Relaxed structures: MnAuCuAl

In MnAuCuAl, a fraction x of the Au atoms was replaced by Ag. Every composition used one cell of 16 atoms with 4 of these sites, and the atoms and the lattice relaxed.

Mn2AgAuCu2Al2 (P-4m2), spin-polarized, relaxed in PBEsol (VASP):
{"group": "P-4m2", "cell": {"a": 4.302, "c": 6.097}, "sites": [["Ag", "1b", 0.5, 0.5, 0], ["Al", "2g", 0, 0.5, 0.7496], ["Au", "1d", 0, 0, 0.5], ["Cu", "1a", 0, 0, 0], ["Cu", "1c", 0.5, 0.5, 0.5], ["Mn", "2g", 0, 0.5, 0.2493]]}
